Crystal record: Zr2Ga2TeS (Imma)

Zr2Ga2TeS was modelled from ZrGaSe (P4/nmm) by replacing Se by Te, then replacing 50% of the Te by S in an ordered pattern.

Structure relaxed by r2SCAN in the program VASP. Relaxed separately: PBEsol (VASP), BEEF-vdW (VASP) and WC (GPAW).

Computing times, on virtual CPUs of a shared Intel Xeon server
Method | k-points | One run
r2SCAN (VASP) | 6×6×6 | not given
PBEsol (VASP) | 6×6×6 | not given
BEEF-vdW (VASP) | 6×6×6 | not given
WC (GPAW) | 6×6×6 | 4.1 min on 8 CPUs
SCAN (GPAW) | 6×6×6 | 13 min on 8 CPUs
One run is the wall time to compute the 12-atom cell from scratch, at fixed geometry with those k-points, plus any analysis of its bands, orbitals and charges, which differs between methods.

The formation energy's elemental references include the S8 molecule. Optical values are for the mean permittivity over polarisations, from direct transitions, broadened by 0.1 eV or more, and lack excitons, local fields and phonons. They have a k-mesh of their own (8×8×8), which can leave them a few per cent off. Free electrons have Gaussian fillings of 0.2 eV here, and an assumed damping of 0.1 eV. In tests on known metals, the reflectance of orange or red light was typically 5 points off, but up to 30 in coloured ones such as copper and gold. In tests on known crystals, the index and extinction at 193 nm were typically 0.1 off, and at times 0.6. BEEF-vdW is a GGA with nonlocal correlation for dispersion forces, fitted with surface chemistry in mind. The density of states is a broadened average over interpolated bands, and can be 20% or more from the value at the Fermi level itself.

The crystal is orthorhombic (Imma). Its primitive cell in extended XYZ format, in Å:
12
Lattice="-3.6992 3.6992 0 -3.6478 -3.6478 0 3.6735 -0.0257 9.1862" pbc="T T T"
Ga -0.008 0.008 0
Ga -3.666 0.018 0
Ga -1.832 -1.816 0
Ga -1.842 1.842 0
Te 1.837 -0.013 5.64
Te -3.661 -1.811 3.546
S -1.837 0.013 6.103
S -3.686 1.862 3.083
Zr -5.51 0.039 2.317
Zr -1.837 0.013 2.311
Zr -0.013 1.837 6.869
Zr 0.013 -1.837 6.876

Property | r2SCAN | PBEsol | BEEF-vdW | WC
Formation energy (eV/atom) | −0.924 | −0.873 | −0.781 | −0.880
Volume per atom (Å³) | 20.66 | 19.48 | 20.92 | 19.53
Reflectance at 589 nm (%) | 41.1 | 40.0 | n/a | n/a
Refractive index at 589 nm | 3.27 | 3.35 | n/a | n/a
Extinction coefficient at 193 nm | 2.35 | 2.57 | n/a | n/a
Density of states within 0.4 eV of E_F (states/eV per atom) | 0.51 | 0.55 | 0.58 | 0.55

It has no band gap in r2SCAN, and the states at the Fermi level are mainly Zr d and Ga p. The machine-learned potential PET-OMat-S has no result, as it relaxes the crystal to another structure.